Relaxed structures: Zr3AlC2

In Zr3AlC2, one C atom in 16 was replaced by B, N or Si. All runs used one cell of 48 atoms, in which the atoms and the lattice relaxed.

Zr3AlC2 (P63/mmc), relaxed in HSE12s:
{"group": "P6_3/mmc", "cell": {"a": 3.32, "c": 19.885}, "sites": [["Al", "2b", 0, 0, 0.25], ["C", "4f", "1/3", "2/3", 0.5708], ["Zr", "2a", 0, 0, 0], ["Zr", "4f", "1/3", "2/3", 0.1298]]}

B substituting for C in Zr3AlC2 (P63/mmc), 1 in 16, relaxed in r2SCAN:
{"group": "P3m1", "cell": {"a": 6.684, "c": 19.973}, "sites": [["Al", "1b", "1/3", "2/3", 0.2495], ["Al", "1b", "1/3", "2/3", 0.7514], ["Al", "3d", 0.3312, 0.1656, 0.2496], ["Al", "3d", 0.3561, 0.178, 0.7507], ["B", "1a", 0, 0, 0.5721], ["C", "1a", 0, 0, 0.9287], ["C", "1c", "2/3", "1/3", 0.0711], ["C", "1c", "2/3", "1/3", 0.4279], ["C", "3d", 0.001, 0.5005, 0.5704], ["C", "3d", 0.001, 0.5005, 0.9298], ["C", "3d", 0.1666, 0.3333, 0.0711], ["C", "3d", 0.167, 0.334, 0.4282], ["Zr", "1a", 0, 0, 0.1302], ["Zr", "1a", 0, 0, 0.3695], ["Zr", "1b", "1/3", "2/3", 0.0002], ["Zr", "1b", "1/3", "2/3", 0.4996], ["Zr", "1c", "2/3", "1/3", 0.6281], ["Zr", "1c", "2/3", "1/3", 0.8719], ["Zr", "3d", 0.0001, 0.5, 0.1304], ["Zr", "3d", 0.0008, 0.5004, 0.3687], ["Zr", "3d", 0.1669, 0.3339, 0.8698], ["Zr", "3d", 0.17, 0.34, 0.6317], ["Zr", "3d", 0.3329, 0.1664, 0.0004], ["Zr", "3d", 0.336, 0.168, 0.499]]}

B substituting for C in Zr3AlC2 (P63/mmc), 1 in 16, relaxed in PBEsol:
{"group": "P3m1", "cell": {"a": 6.627, "c": 19.837}, "sites": [["Al", "1b", "1/3", "2/3", 0.2495], ["Al", "1b", "1/3", "2/3", 0.7515], ["Al", "3d", 0.3316, 0.1658, 0.2497], ["Al", "3d", 0.3476, 0.1738, 0.7506], ["B", "1a", 0, 0, 0.5716], ["C", "1a", 0, 0, 0.9293], ["C", "1c", "2/3", "1/3", 0.0709], ["C", "1c", "2/3", "1/3", 0.4282], ["C", "3d", 0.0007, 0.5003, 0.5703], ["C", "3d", 0.0007, 0.5003, 0.9299], ["C", "3d", 0.1667, 0.3333, 0.0709], ["C", "3d", 0.1669, 0.3339, 0.4285], ["Zr", "1a", 0, 0, 0.1299], ["Zr", "1a", 0, 0, 0.3699], ["Zr", "1b", "1/3", "2/3", 0.0003], ["Zr", "1b", "1/3", "2/3", 0.4995], ["Zr", "1c", "2/3", "1/3", 0.6283], ["Zr", "1c", "2/3", "1/3", 0.8715], ["Zr", "3d", 0, 0.5, 0.1301], ["Zr", "3d", 0.001, 0.5005, 0.369], ["Zr", "3d", 0.1668, 0.3336, 0.8703], ["Zr", "3d", 0.1702, 0.3404, 0.6313], ["Zr", "3d", 0.3331, 0.1665, 0.0003], ["Zr", "3d", 0.3366, 0.1683, 0.4989]]}

B substituting for C in Zr3AlC2 (P63/mmc), 1 in 16, relaxed in HSE06:
{"group": "P3m1", "cell": {"a": 6.659, "c": 19.923}, "sites": [["Al", "1b", "1/3", "2/3", 0.2495], ["Al", "1b", "1/3", "2/3", 0.7515], ["Al", "3d", 0.3317, 0.1659, 0.2496], ["Al", "3d", 0.3468, 0.1734, 0.7507], ["B", "1a", 0, 0, 0.5715], ["C", "1a", 0, 0, 0.9292], ["C", "1c", "2/3", "1/3", 0.071], ["C", "1c", "2/3", "1/3", 0.4281], ["C", "3d", 0.0006, 0.5003, 0.5704], ["C", "3d", 0.0006, 0.5003, 0.9299], ["C", "3d", 0.1667, 0.3333, 0.071], ["C", "3d", 0.167, 0.334, 0.4283], ["Zr", "1a", 0, 0, 0.1298], ["Zr", "1a", 0, 0, 0.37], ["Zr", "1b", "1/3", "2/3", 0.0003], ["Zr", "1b", "1/3", "2/3", 0.4995], ["Zr", "1c", "2/3", "1/3", 0.6282], ["Zr", "1c", "2/3", "1/3", 0.8717], ["Zr", "3d", 0.0001, 0.5, 0.1299], ["Zr", "3d", 0.0009, 0.5004, 0.3692], ["Zr", "3d", 0.1668, 0.3337, 0.8705], ["Zr", "3d", 0.1699, 0.3397, 0.631], ["Zr", "3d", 0.3331, 0.1665, 0.0004], ["Zr", "3d", 0.3364, 0.1682, 0.499]]}

B substituting for C in Zr3AlC2 (P63/mmc), 1 in 16, relaxed in HSE12s:
{"group": "P3m1", "cell": {"a": 6.655, "c": 19.924}, "sites": [["Al", "1b", "1/3", "2/3", 0.2495], ["Al", "1b", "1/3", "2/3", 0.7515], ["Al", "3d", 0.3318, 0.1659, 0.2496], ["Al", "3d", 0.3466, 0.1733, 0.7507], ["B", "1a", 0, 0, 0.5714], ["C", "1a", 0, 0, 0.9293], ["C", "1c", "2/3", "1/3", 0.071], ["C", "1c", "2/3", "1/3", 0.4281], ["C", "3d", 0.0005, 0.5003, 0.5704], ["C", "3d", 0.0006, 0.5003, 0.9299], ["C", "3d", 0.1667, 0.3333, 0.071], ["C", "3d", 0.167, 0.3341, 0.4283], ["Zr", "1a", 0, 0, 0.1297], ["Zr", "1a", 0, 0, 0.3701], ["Zr", "1b", "1/3", "2/3", 0.0003], ["Zr", "1b", "1/3", "2/3", 0.4995], ["Zr", "1c", "2/3", "1/3", 0.6281], ["Zr", "1c", "2/3", "1/3", 0.8718], ["Zr", "3d", 0.0001, 0.5, 0.1298], ["Zr", "3d", 0.0009, 0.5004, 0.3693], ["Zr", "3d", 0.1668, 0.3337, 0.8706], ["Zr", "3d", 0.1699, 0.3397, 0.6309], ["Zr", "3d", 0.3331, 0.1666, 0.0004], ["Zr", "3d", 0.3364, 0.1682, 0.499]]}

N substituting for C in Zr3AlC2 (P63/mmc), 1 in 16, relaxed in r2SCAN:
{"group": "P3m1", "cell": {"a": 6.663, "c": 19.888}, "sites": [["Al", "1b", "1/3", "2/3", 0.2504], ["Al", "1b", "1/3", "2/3", 0.7488], ["Al", "3d", 0.3207, 0.1603, 0.7494], ["Al", "3d", 0.3353, 0.1676, 0.2503], ["C", "1a", 0, 0, 0.9291], ["C", "1c", "2/3", "1/3", 0.0708], ["C", "1c", "2/3", "1/3", 0.4302], ["C", "3d", 0.1663, 0.3325, 0.4298], ["C", "3d", 0.1666, 0.3333, 0.0709], ["C", "3d", 0.5002, 0.0005, 0.5712], ["C", "3d", 0.5003, 0.0005, 0.9285], ["N", "1a", 0, 0, 0.5704], ["Zr", "1a", 0, 0, 0.1306], ["Zr", "1a", 0, 0, 0.3696], ["Zr", "1b", "1/3", "2/3", 0.5003], ["Zr", "1b", "1/3", "2/3", 0.9998], ["Zr", "1c", "2/3", "1/3", 0.6319], ["Zr", "1c", "2/3", "1/3", 0.8683], ["Zr", "3d", 0.1658, 0.3316, 0.63], ["Zr", "3d", 0.1665, 0.3331, 0.8693], ["Zr", "3d", 0.3335, 0.1668, 0.9998], ["Zr", "3d", 0.3339, 0.1669, 0.5004], ["Zr", "3d", 0.5, 0, 0.1305], ["Zr", "3d", 0.5002, 0.0005, 0.3701]]}

N substituting for C in Zr3AlC2 (P63/mmc), 1 in 16, relaxed in PBEsol:
{"group": "P3m1", "cell": {"a": 6.609, "c": 19.75}, "sites": [["Al", "1b", "1/3", "2/3", 0.2504], ["Al", "1b", "1/3", "2/3", 0.7488], ["Al", "3d", 0.3255, 0.1628, 0.7494], ["Al", "3d", 0.3347, 0.1673, 0.2503], ["C", "1a", 0, 0, 0.9291], ["C", "1c", "2/3", "1/3", 0.0707], ["C", "1c", "2/3", "1/3", 0.4303], ["C", "3d", 0.1663, 0.3327, 0.4299], ["C", "3d", 0.1666, 0.3333, 0.0707], ["C", "3d", 0.5001, 0.0003, 0.5709], ["C", "3d", 0.5002, 0.0004, 0.9287], ["N", "1a", 0, 0, 0.5704], ["Zr", "1a", 0, 0, 0.1303], ["Zr", "1a", 0, 0, 0.37], ["Zr", "1b", "1/3", "2/3", 0.5004], ["Zr", "1b", "1/3", "2/3", 0.9998], ["Zr", "1c", "2/3", "1/3", 0.6312], ["Zr", "1c", "2/3", "1/3", 0.8689], ["Zr", "3d", 0.1657, 0.3314, 0.6297], ["Zr", "3d", 0.1666, 0.3332, 0.8695], ["Zr", "3d", 0.3333, 0.1667, 0.5005], ["Zr", "3d", 0.3334, 0.1667, 0.9998], ["Zr", "3d", 0.5, 0, 0.1302], ["Zr", "3d", 0.5003, 0.0005, 0.3705]]}

N substituting for C in Zr3AlC2 (P63/mmc), 1 in 16, relaxed in HSE06:
{"group": "P3m1", "cell": {"a": 6.637, "c": 19.836}, "sites": [["Al", "1b", "1/3", "2/3", 0.2504], ["Al", "1b", "1/3", "2/3", 0.7488], ["Al", "3d", 0.3255, 0.1628, 0.7494], ["Al", "3d", 0.3348, 0.1674, 0.2503], ["C", "1a", 0, 0, 0.929], ["C", "1c", "2/3", "1/3", 0.0707], ["C", "1c", "2/3", "1/3", 0.4302], ["C", "3d", 0.1663, 0.3326, 0.4299], ["C", "3d", 0.1666, 0.3333, 0.0707], ["C", "3d", 0.5001, 0.0002, 0.5709], ["C", "3d", 0.5002, 0.0003, 0.9286], ["N", "1a", 0, 0, 0.5705], ["Zr", "1a", 0, 0, 0.13], ["Zr", "1a", 0, 0, 0.3702], ["Zr", "1b", "1/3", "2/3", 0.5004], ["Zr", "1b", "1/3", "2/3", 0.9998], ["Zr", "1c", "2/3", "1/3", 0.631], ["Zr", "1c", "2/3", "1/3", 0.8691], ["Zr", "3d", 0, 0.5, 0.13], ["Zr", "3d", 0.1659, 0.3318, 0.6295], ["Zr", "3d", 0.1666, 0.3332, 0.8697], ["Zr", "3d", 0.3334, 0.1667, 0.9998], ["Zr", "3d", 0.3337, 0.1669, 0.5004], ["Zr", "3d", 0.5002, 0.0005, 0.3707]]}

N substituting for C in Zr3AlC2 (P63/mmc), 1 in 16, relaxed in HSE12s:
{"group": "P3m1", "cell": {"a": 6.633, "c": 19.837}, "sites": [["Al", "1b", "1/3", "2/3", 0.2504], ["Al", "1b", "1/3", "2/3", 0.7488], ["Al", "3d", 0.3256, 0.1628, 0.7494], ["Al", "3d", 0.3348, 0.1674, 0.2503], ["C", "1a", 0, 0, 0.9291], ["C", "1c", "2/3", "1/3", 0.0707], ["C", "1c", "2/3", "1/3", 0.4303], ["C", "3d", 0.1663, 0.3325, 0.4299], ["C", "3d", 0.1666, 0.3333, 0.0707], ["C", "3d", 0.5001, 0.0002, 0.5709], ["C", "3d", 0.5002, 0.0003, 0.9287], ["N", "1a", 0, 0, 0.5705], ["Zr", "1a", 0, 0, 0.1299], ["Zr", "1a", 0, 0, 0.3703], ["Zr", "1b", "1/3", "2/3", 0.5004], ["Zr", "1b", "1/3", "2/3", 0.9998], ["Zr", "1c", "2/3", "1/3", 0.6309], ["Zr", "1c", "2/3", "1/3", 0.8692], ["Zr", "3d", 0, 0.5, 0.1299], ["Zr", "3d", 0.1659, 0.3318, 0.6294], ["Zr", "3d", 0.1666, 0.3332, 0.8698], ["Zr", "3d", 0.3334, 0.1667, 0.9998], ["Zr", "3d", 0.3337, 0.1668, 0.5004], ["Zr", "3d", 0.5002, 0.0005, 0.3708]]}

Si substituting for C in Zr3AlC2 (P63/mmc), 1 in 16, relaxed in r2SCAN:
{"group": "P3m1", "cell": {"a": 6.726, "c": 19.972}, "sites": [["Al", "1b", "1/3", "2/3", 0.2484], ["Al", "1b", "1/3", "2/3", 0.7556], ["Al", "3d", 0.3216, 0.1608, 0.249], ["Al", "3d", 0.3636, 0.1818, 0.7513], ["C", "1a", 0, 0, 0.929], ["C", "1c", "2/3", "1/3", 0.0715], ["C", "1c", "2/3", "1/3", 0.4253], ["C", "3d", 0.0014, 0.5007, 0.9303], ["C", "3d", 0.0014, 0.5007, 0.5702], ["C", "3d", 0.1669, 0.3338, 0.0711], ["C", "3d", 0.168, 0.336, 0.4267], ["Si", "1a", 0, 0, 0.5729], ["Zr", "1a", 0, 0, 0.1294], ["Zr", "1a", 0, 0, 0.3697], ["Zr", "1b", "1/3", "2/3", 0.0005], ["Zr", "1b", "1/3", "2/3", 0.4991], ["Zr", "1c", "2/3", "1/3", 0.6273], ["Zr", "1c", "2/3", "1/3", 0.8733], ["Zr", "3d", 0.0003, 0.5001, 0.1304], ["Zr", "3d", 0.0031, 0.5016, 0.3667], ["Zr", "3d", 0.1667, 0.3333, 0.8704], ["Zr", "3d", 0.1797, 0.3595, 0.6362], ["Zr", "3d", 0.3329, 0.1665, 0.0007], ["Zr", "3d", 0.3468, 0.1734, 0.4962]]}

Si substituting for C in Zr3AlC2 (P63/mmc), 1 in 16, relaxed in PBEsol:
{"group": "P3m1", "cell": {"a": 6.669, "c": 19.833}, "sites": [["Al", "1b", "1/3", "2/3", 0.2484], ["Al", "1b", "1/3", "2/3", 0.7559], ["Al", "3d", 0.3268, 0.1634, 0.249], ["Al", "3d", 0.3536, 0.1768, 0.7513], ["C", "1a", 0, 0, 0.9296], ["C", "1c", "2/3", "1/3", 0.0712], ["C", "1c", "2/3", "1/3", 0.4254], ["C", "3d", 0.0009, 0.5005, 0.9304], ["C", "3d", 0.001, 0.5005, 0.57], ["C", "3d", 0.1668, 0.3336, 0.071], ["C", "3d", 0.1678, 0.3355, 0.4271], ["Si", "1a", 0, 0, 0.5727], ["Zr", "1a", 0, 0, 0.1294], ["Zr", "1a", 0, 0, 0.3697], ["Zr", "1b", "1/3", "2/3", 0.0005], ["Zr", "1b", "1/3", "2/3", 0.499], ["Zr", "1c", "2/3", "1/3", 0.6276], ["Zr", "1c", "2/3", "1/3", 0.8728], ["Zr", "3d", 0.0001, 0.5001, 0.13], ["Zr", "3d", 0.0031, 0.5016, 0.3671], ["Zr", "3d", 0.1665, 0.3329, 0.871], ["Zr", "3d", 0.1803, 0.3606, 0.6358], ["Zr", "3d", 0.3331, 0.1665, 0.0007], ["Zr", "3d", 0.3474, 0.1737, 0.4961]]}

Si substituting for C in Zr3AlC2 (P63/mmc), 1 in 16, relaxed in HSE06:
{"group": "P3m1", "cell": {"a": 6.699, "c": 19.925}, "sites": [["Al", "1b", "1/3", "2/3", 0.2484], ["Al", "1b", "1/3", "2/3", 0.7554], ["Al", "3d", 0.3268, 0.1634, 0.249], ["Al", "3d", 0.355, 0.1775, 0.7513], ["C", "1a", 0, 0, 0.9294], ["C", "1c", "2/3", "1/3", 0.0712], ["C", "1c", "2/3", "1/3", 0.4256], ["C", "3d", 0.001, 0.5005, 0.9303], ["C", "3d", 0.0011, 0.5006, 0.5702], ["C", "3d", 0.1668, 0.3336, 0.071], ["C", "3d", 0.1679, 0.3357, 0.4269], ["Si", "1a", 0, 0, 0.5723], ["Zr", "1a", 0, 0, 0.1292], ["Zr", "1a", 0, 0, 0.3699], ["Zr", "1b", "1/3", "2/3", 0.0005], ["Zr", "1b", "1/3", "2/3", 0.4991], ["Zr", "1c", "2/3", "1/3", 0.6275], ["Zr", "1c", "2/3", "1/3", 0.8731], ["Zr", "3d", 0.0002, 0.5001, 0.1298], ["Zr", "3d", 0.0031, 0.5016, 0.3674], ["Zr", "3d", 0.1666, 0.3332, 0.8711], ["Zr", "3d", 0.1797, 0.3593, 0.6354], ["Zr", "3d", 0.333, 0.1665, 0.0007], ["Zr", "3d", 0.3473, 0.1737, 0.4962]]}

Si substituting for C in Zr3AlC2 (P63/mmc), 1 in 16, relaxed in HSE12s:
{"group": "P3m1", "cell": {"a": 6.696, "c": 19.928}, "sites": [["Al", "1b", "1/3", "2/3", 0.2485], ["Al", "1b", "1/3", "2/3", 0.7554], ["Al", "3d", 0.3269, 0.1634, 0.249], ["Al", "3d", 0.355, 0.1775, 0.7513], ["C", "1a", 0, 0, 0.9295], ["C", "1c", "2/3", "1/3", 0.0712], ["C", "1c", "2/3", "1/3", 0.4257], ["C", "3d", 0.001, 0.5005, 0.9304], ["C", "3d", 0.0011, 0.5006, 0.5702], ["C", "3d", 0.1668, 0.3336, 0.071], ["C", "3d", 0.1679, 0.3358, 0.4269], ["Si", "1a", 0, 0, 0.5722], ["Zr", "1a", 0, 0, 0.1292], ["Zr", "1a", 0, 0, 0.37], ["Zr", "1b", "1/3", "2/3", 0.0005], ["Zr", "1b", "1/3", "2/3", 0.4991], ["Zr", "1c", "2/3", "1/3", 0.6274], ["Zr", "1c", "2/3", "1/3", 0.8732], ["Zr", "3d", 0.0002, 0.5001, 0.1297], ["Zr", "3d", 0.0032, 0.5016, 0.3675], ["Zr", "3d", 0.1666, 0.3332, 0.8712], ["Zr", "3d", 0.1796, 0.3592, 0.6352], ["Zr", "3d", 0.333, 0.1665, 0.0007], ["Zr", "3d", 0.3474, 0.1737, 0.4962]]}
